Relaxed structures: NbN

In NbN, every Nb atom was replaced by Sc, V, In or Ta. Each began in the structure of NbN, and the atoms and the lattice relaxed within its symmetry.

ScN (Fm-3m), held on the lattice of NbN, relaxed in PBE (VASP):
{"group": "Fm-3m", "cell": {"a": 4.419}, "sites": [["N", "4a", 0, 0, 0], ["Sc", "4b", 0, 0, 0.5]]}
